Relaxed structures: Mg3Zn3S2Te4

In Mg3Zn3S2Te4, one Mg atom in 9 (next to 2 S and 2 Te) was replaced by Cu or Bi. All runs used one cell of 36 atoms, in which the atoms and the lattice relaxed.

Mg3Zn3S2Te4 (P1), relaxed in HSE06:
36
Lattice="-1.989 -4.273 8.3737 -7.2881 -2.1371 -8.3337 9.2775 -6.4107 -0.0408" pbc="T T T"
Mg 1.434 -6.411 -6.276
Te 3.127 -8.548 -5.862
Mg -2.275 -4.274 -4.683
Te -0.568 -6.411 -4.424
Zn 3.977 -8.547 -3.297
Zn -5.301 -6.41 -3.256
S 5.187 -6.411 -3.048
S -4.091 -4.273 -3.007
Mg 0.863 -10.684 -2.057
Mg 0.863 -6.411 -2.057
S 2.132 -8.547 -1.774
S 2.131 -4.274 -1.774
S -7.146 -6.41 -1.733
Zn -2.979 -8.547 -0.907
Zn 6.298 -6.411 -0.948
Zn -2.98 -4.274 -0.907
Te -1.461 -10.684 -0.499
Te -1.461 -6.411 -0.499
Te -1.461 -2.137 -0.499
Zn 2.92 -8.547 0.476
Zn -6.357 -6.41 0.517
Zn 2.92 -4.274 0.477
Te -4.892 -8.547 0.943
Te 4.385 -6.41 0.903
Te -4.892 -4.273 0.944
Mg -0.556 -6.41 2.098
Mg -0.556 -2.137 2.098
Te 1.138 -8.547 2.512
Te 1.138 -4.274 2.512
Mg 5.013 -6.41 3.651
Mg -4.264 -4.273 3.691
Te 6.72 -8.547 3.91
Te -2.558 -6.41 3.95
Zn 1.987 -8.547 5.077
S 3.197 -6.41 5.326
Mg -1.127 -6.41 6.317

Mg3Zn3S2Te4 (P1), relaxed in PBEsol:
36
Lattice="-1.9818 -4.2338 8.3066 -7.2233 -2.1178 -8.2579 9.2057 -6.3526 -0.0499" pbc="T T T"
Mg 1.432 -6.353 -6.234
Te 3.143 -8.47 -5.816
Mg -2.281 -4.235 -4.634
Te -0.564 -6.352 -4.389
Zn 3.949 -8.47 -3.266
Zn -5.257 -6.352 -3.216
S 5.119 -6.352 -3.009
S -4.087 -4.235 -2.959
Mg 0.869 -10.587 -2.038
Mg 0.868 -6.352 -2.037
S 2.136 -8.47 -1.756
S 2.136 -4.235 -1.755
S -7.07 -6.352 -1.706
Zn 6.242 -6.353 -0.952
Zn -2.964 -8.47 -0.902
Zn -2.964 -4.235 -0.902
Te -1.467 -10.587 -0.513
Te -1.467 -6.352 -0.512
Te -1.467 -2.118 -0.512
Zn 2.912 -8.47 0.465
Zn -6.294 -6.352 0.514
Zn 2.912 -4.235 0.465
Te -4.847 -8.469 0.93
Te 4.359 -6.352 0.881
Te -4.847 -4.234 0.93
Mg -0.55 -6.352 2.073
Mg -0.55 -2.117 2.073
Te 1.161 -8.469 2.491
Te 1.161 -4.235 2.492
Mg 4.943 -6.352 3.624
Mg -4.263 -4.234 3.673
Te 6.659 -8.469 3.869
Te -2.546 -6.351 3.918
Zn 1.967 -8.469 5.041
S 3.137 -6.351 5.298
Mg -1.114 -6.351 6.27

Mg3Zn3S2Te4 (P1), relaxed in r2SCAN:
36
Lattice="-1.9882 -4.2645 8.3585 -7.2588 -2.1329 -8.3123 9.2473 -6.3979 -0.047" pbc="T T T"
Mg 1.437 -6.398 -6.267
Te 3.136 -8.531 -5.85
Mg -2.274 -4.265 -4.67
Te -0.565 -6.398 -4.418
Zn 3.967 -8.53 -3.287
Zn -5.281 -6.397 -3.24
S 5.161 -6.398 -3.037
S -4.086 -4.265 -2.99
Mg 0.865 -10.663 -2.052
Mg 0.865 -6.398 -2.052
S 2.134 -8.53 -1.769
S 2.134 -4.265 -1.769
S -7.113 -6.397 -1.723
Zn 6.271 -6.398 -0.951
Zn -2.976 -8.53 -0.905
Zn -2.976 -4.265 -0.905
Te -1.466 -10.663 -0.502
Te -1.466 -6.398 -0.502
Te -1.466 -2.133 -0.502
Zn 2.917 -8.53 0.47
Zn -6.33 -6.397 0.517
Zn 2.917 -4.265 0.47
Te -4.878 -8.53 0.937
Te 4.37 -6.398 0.89
Te -4.878 -4.265 0.937
Mg -0.551 -6.398 2.092
Mg -0.551 -2.132 2.092
Te 1.147 -8.53 2.508
Te 1.147 -4.265 2.509
Mg 4.985 -6.398 3.642
Mg -4.263 -4.265 3.688
Te 6.694 -8.53 3.894
Te -2.553 -6.397 3.941
Zn 1.978 -8.53 5.072
S 3.173 -6.397 5.322
Mg -1.123 -6.397 6.307

Cu substituting for Mg (next to 2 S and 2 Te) in Mg3Zn3S2Te4 (P1), 1 in 9, spin-polarized, relaxed in HSE06:
36
Lattice="-1.9591 -4.2635 8.2516 -7.3496 -2.1297 -8.2516 9.3091 -6.3938 0.0018" pbc="T T T"
Mg 1.406 -6.387 -6.047
Te 3.093 -8.528 -5.761
Mg -2.302 -4.232 -4.608
Te -0.627 -6.39 -4.132
Zn 3.929 -8.486 -3.2
Zn -5.347 -6.391 -3.236
S 5.207 -6.394 -2.981
S -4.156 -4.242 -3.004
Mg 0.875 -10.61 -1.961
Cu 0.861 -6.394 -1.99
S 2.079 -4.337 -1.757
S 2.079 -8.446 -1.734
S -7.198 -6.396 -1.74
Zn -2.998 -4.246 -0.95
Zn -2.995 -8.545 -0.924
Zn 6.331 -6.388 -0.895
Te -1.429 -6.394 -0.698
Te -1.456 -2.135 -0.545
Te -1.472 -10.65 -0.404
Zn 2.945 -8.509 0.447
Zn 2.931 -4.278 0.43
Zn -6.378 -6.394 0.485
Te -4.901 -8.531 0.914
Te 4.42 -6.384 0.939
Te -4.895 -4.265 0.896
Mg -0.457 -6.399 1.943
Mg -0.561 -2.133 2.056
Te 1.169 -8.537 2.476
Te 1.157 -4.247 2.456
Mg -4.231 -4.272 3.623
Mg 5.037 -6.417 3.667
Te -2.489 -6.399 3.779
Te 6.768 -8.526 3.933
Zn 1.981 -8.565 5.047
S 3.19 -6.412 5.274
Mg -1.068 -6.44 6.174

Cu substituting for Mg (next to 2 S and 2 Te) in Mg3Zn3S2Te4 (P1), 1 in 9, spin-polarized, relaxed in PBEsol:
36
Lattice="-1.9579 -4.2079 8.2186 -7.2465 -2.0984 -8.1934 9.2059 -6.3086 -0.0203" pbc="T T T"
Mg 1.392 -6.295 -6.044
Te 3.116 -8.408 -5.736
Mg -2.298 -4.202 -4.574
Te -0.573 -6.298 -4.119
Zn 3.886 -8.365 -3.177
Zn -5.279 -6.306 -3.189
S 5.128 -6.306 -2.956
S -4.136 -4.184 -2.949
Mg 0.892 -10.448 -1.952
Cu 0.871 -6.306 -1.976
S 2.049 -4.333 -1.756
S 2.053 -8.273 -1.73
S -7.103 -6.311 -1.709
Zn -2.953 -8.401 -0.91
Zn 6.263 -6.301 -0.916
Zn -2.955 -4.219 -0.937
Te -1.389 -6.308 -0.682
Te -1.45 -2.112 -0.553
Te -1.458 -10.499 -0.432
Zn 2.914 -8.379 0.424
Zn 2.896 -4.236 0.402
Zn -6.304 -6.311 0.491
Te -4.843 -8.425 0.906
Te 4.395 -6.296 0.917
Te -4.839 -4.201 0.886
Mg -0.478 -6.316 1.941
Mg -0.561 -2.107 2.04
Te 1.183 -4.195 2.449
Te 1.196 -8.422 2.468
Mg -4.234 -4.212 3.618
Mg 4.954 -6.307 3.654
Te -2.49 -6.318 3.78
Te 6.682 -8.411 3.897
Zn 1.938 -8.453 5.036
S 3.112 -6.328 5.269
Mg -1.063 -6.374 6.153

Cu substituting for Mg (next to 2 S and 2 Te) in Mg3Zn3S2Te4 (P1), 1 in 9, spin-polarized, relaxed in r2SCAN:
36
Lattice="-1.961 -4.2527 8.2498 -7.2955 -2.1231 -8.2347 9.2571 -6.3767 -0.0122" pbc="T T T"
Mg 1.416 -6.368 -6.057
Te 3.106 -8.504 -5.757
Mg -2.297 -4.231 -4.604
Te -0.599 -6.371 -4.147
Zn 3.91 -8.456 -3.194
Zn -5.31 -6.374 -3.215
S 5.173 -6.376 -2.976
S -4.14 -4.23 -2.981
Mg 0.881 -10.574 -1.964
Cu 0.851 -6.375 -1.99
S 2.062 -4.351 -1.762
S 2.063 -8.396 -1.738
S -7.15 -6.38 -1.727
Zn -2.974 -8.511 -0.917
Zn 6.297 -6.371 -0.906
Zn -2.977 -4.246 -0.942
Te -1.416 -6.377 -0.674
Te -1.455 -2.131 -0.541
Te -1.467 -10.619 -0.413
Zn 2.93 -8.476 0.434
Zn 2.914 -4.276 0.415
Zn -6.338 -6.379 0.489
Te -4.878 -8.513 0.907
Te 4.4 -6.366 0.923
Te -4.874 -4.249 0.889
Mg -0.459 -6.382 1.959
Mg -0.554 -2.128 2.057
Te 1.18 -8.513 2.478
Te 1.168 -4.237 2.459
Mg -4.23 -4.258 3.623
Mg 4.997 -6.392 3.659
Te -2.494 -6.383 3.786
Te 6.722 -8.503 3.915
Zn 1.96 -8.547 5.05
S 3.155 -6.397 5.278
Mg -1.071 -6.43 6.177

Cu substituting for Mg (next to 2 S and 2 Te) in Mg3Zn3S2Te4 (P1), 1 in 9, spin-polarized, relaxed in LC-ωPBE:
36
Lattice="-1.9352 -4.2099 8.1455 -7.2473 -2.096 -8.1389 9.1805 -6.3029 0.0036" pbc="T T T"
Mg 1.382 -6.292 -5.94
Te 3.069 -8.404 -5.676
Mg -2.289 -4.16 -4.55
Te -0.637 -6.303 -4.034
Zn -5.273 -6.301 -3.179
Zn 3.876 -8.357 -3.146
S 5.128 -6.301 -2.925
S -4.118 -4.179 -2.947
Mg 0.859 -10.454 -1.913
Cu 0.868 -6.306 -1.941
S 2.059 -8.315 -1.696
S -7.092 -6.307 -1.705
S 2.056 -4.286 -1.724
Zn -2.96 -8.431 -0.906
Zn 6.243 -6.294 -0.876
Zn -2.963 -4.183 -0.939
Te -1.423 -6.304 -0.728
Te -1.453 -2.105 -0.551
Te -1.471 -10.499 -0.379
Zn 2.897 -4.213 0.427
Zn 2.913 -8.389 0.451
Zn -6.292 -6.304 0.487
Te -4.837 -8.408 0.893
Te 4.359 -6.291 0.917
Te -4.827 -4.208 0.871
Mg -0.429 -6.31 1.887
Mg -0.553 -2.106 2.02
Te 1.165 -4.186 2.429
Te 1.174 -8.423 2.452
Mg 4.944 -6.344 3.615
Mg -4.181 -4.222 3.572
Te -2.441 -6.32 3.702
Te 6.675 -8.411 3.884
Zn 1.953 -8.455 4.993
S 3.125 -6.329 5.224
Mg -1.057 -6.359 6.085

Bi substituting for Mg (next to 2 S and 2 Te) in Mg3Zn3S2Te4 (P1), 1 in 9, spin-polarized, relaxed in HSE06:
36
Lattice="-1.9588 -4.3295 8.3271 -7.4117 -2.174 -8.3484 9.3667 -6.4981 0.0134" pbc="T T T"
Mg 1.348 -6.515 -6.213
Te 3.074 -8.668 -5.857
Mg -2.242 -4.336 -4.68
Te -0.671 -6.533 -4.395
Zn 4.008 -8.739 -3.33
Zn -5.36 -6.494 -3.313
S -4.121 -4.35 -3.079
S 5.161 -6.509 -3.035
Mg 0.791 -10.953 -2.078
S -7.2 -6.49 -1.773
S 2.265 -9.018 -1.732
S 2.286 -3.986 -1.706
Bi 1.115 -6.498 -1.592
Zn -3.07 -8.736 -0.989
Zn -3.073 -4.268 -0.965
Zn 6.293 -6.499 -0.936
Te -1.538 -10.858 -0.51
Te -1.652 -6.5 -0.5
Te -1.529 -2.146 -0.524
Zn 2.968 -8.757 0.526
Zn -6.412 -6.495 0.477
Zn 3.006 -4.246 0.547
Te -4.903 -8.61 0.933
Te 4.349 -6.514 0.868
Te -4.913 -4.376 0.95
Mg -0.508 -6.492 2.036
Mg -0.565 -2.163 2.07
Te 1.114 -8.691 2.479
Te 1.14 -4.312 2.488
Mg 5.093 -6.486 3.587
Mg -4.27 -4.358 3.683
Te 6.765 -8.67 3.906
Te -2.525 -6.485 3.9
Zn 2.05 -8.599 5.005
S 3.274 -6.476 5.255
Mg -1.129 -6.37 6.273

Bi substituting for Mg (next to 2 S and 2 Te) in Mg3Zn3S2Te4 (P1), 1 in 9, spin-polarized, relaxed in PBEsol:
36
Lattice="-1.9591 -4.2822 8.2481 -7.3475 -2.1563 -8.2569 9.3013 -6.431 -0.0044" pbc="T T T"
Mg 1.356 -6.45 -6.162
Te 3.093 -8.583 -5.82
Mg -2.219 -4.305 -4.604
Te -0.615 -6.482 -4.29
Zn 3.992 -8.641 -3.312
Zn -5.316 -6.427 -3.265
S 5.095 -6.445 -3.001
S -4.116 -4.306 -3.037
Mg 0.786 -10.845 -2.056
S 2.271 -8.923 -1.733
S -7.123 -6.425 -1.738
S 2.293 -3.948 -1.696
Bi 1.112 -6.432 -1.56
Zn -3.066 -8.647 -0.985
Zn -3.068 -4.223 -0.961
Zn 6.239 -6.433 -0.945
Te -1.555 -10.748 -0.518
Te -1.686 -6.434 -0.515
Te -1.543 -2.125 -0.539
Zn 2.95 -8.66 0.5
Zn -6.349 -6.432 0.48
Zn 2.987 -4.198 0.53
Te 4.316 -6.44 0.838
Te -4.858 -8.53 0.932
Te -4.879 -4.326 0.937
Mg -0.491 -6.422 1.981
Mg -0.565 -2.142 2.042
Te 1.134 -8.603 2.444
Te 1.16 -4.264 2.461
Mg 5.026 -6.411 3.554
Mg -4.271 -4.322 3.666
Te -2.502 -6.418 3.845
Te 6.699 -8.58 3.85
Zn 2.031 -8.523 4.951
S 3.208 -6.407 5.208
Mg -1.13 -6.299 6.215

Bi substituting for Mg (next to 2 S and 2 Te) in Mg3Zn3S2Te4 (P1), 1 in 9, spin-polarized, relaxed in r2SCAN:
36
Lattice="-1.9571 -4.3185 8.3078 -7.3936 -2.1686 -8.3263 9.3466 -6.4812 0.0107" pbc="T T T"
Mg 1.355 -6.497 -6.201
Te 3.083 -8.645 -5.841
Mg -2.244 -4.322 -4.664
Te -0.671 -6.517 -4.394
Zn 4.003 -8.717 -3.317
Zn -5.347 -6.477 -3.296
S -4.12 -4.339 -3.063
S 5.139 -6.493 -3.02
Mg 0.787 -10.925 -2.071
S -7.177 -6.473 -1.764
S 2.275 -9.004 -1.727
S 2.297 -3.968 -1.7
Bi 1.123 -6.482 -1.598
Zn -3.074 -8.71 -0.985
Zn -3.075 -4.26 -0.962
Zn 6.275 -6.482 -0.937
Te -1.549 -10.828 -0.512
Te -1.666 -6.484 -0.505
Te -1.539 -2.143 -0.525
Zn 2.969 -8.734 0.522
Zn -6.394 -6.478 0.474
Zn 3.007 -4.235 0.544
Te -4.896 -8.587 0.928
Te 4.339 -6.497 0.857
Te -4.906 -4.366 0.944
Mg -0.502 -6.474 2.023
Mg -0.559 -2.159 2.064
Te 1.127 -8.668 2.477
Te 1.153 -4.301 2.485
Mg 5.07 -6.472 3.578
Mg -4.271 -4.35 3.679
Te 6.747 -8.649 3.891
Te -2.517 -6.469 3.888
Zn 2.046 -8.576 4.998
S 3.256 -6.457 5.249
Mg -1.129 -6.354 6.262

Bi substituting for Mg (next to 2 S and 2 Te) in Mg3Zn3S2Te4 (P1), 1 in 9, spin-polarized, relaxed in LC-ωPBE:
36
Lattice="-1.9336 -4.2773 8.2182 -7.3097 -2.1503 -8.2389 9.23 -6.4086 0.0152" pbc="T T T"
Mg 1.327 -6.431 -6.132
Te 3.052 -8.557 -5.772
Mg -2.214 -4.296 -4.622
Te -0.666 -6.467 -4.339
Zn 3.943 -8.632 -3.27
Zn -5.277 -6.415 -3.262
S 5.049 -6.419 -2.978
S -4.073 -4.302 -3.026
Mg 0.757 -10.82 -2.051
S 2.228 -8.921 -1.7
S -7.084 -6.409 -1.744
S 2.255 -3.91 -1.67
Bi 1.125 -6.411 -1.55
Zn -3.025 -8.618 -0.977
Zn -3.026 -4.224 -0.951
Zn 6.183 -6.41 -0.921
Te -1.553 -10.726 -0.507
Te -1.621 -6.417 -0.513
Te -1.539 -2.116 -0.521
Zn 2.927 -8.654 0.522
Zn -6.315 -6.416 0.472
Zn 2.978 -4.167 0.543
Te 4.263 -6.428 0.835
Te -4.827 -8.495 0.908
Te -4.842 -4.327 0.92
Mg -0.502 -6.404 2.011
Mg -0.551 -2.134 2.037
Te 1.114 -8.58 2.455
Te 1.149 -4.253 2.458
Mg 4.999 -6.405 3.52
Mg -4.241 -4.313 3.631
Te 6.652 -8.567 3.843
Te -2.499 -6.407 3.845
Zn 2.01 -8.478 4.956
S 3.216 -6.387 5.198
Mg -1.129 -6.276 6.198
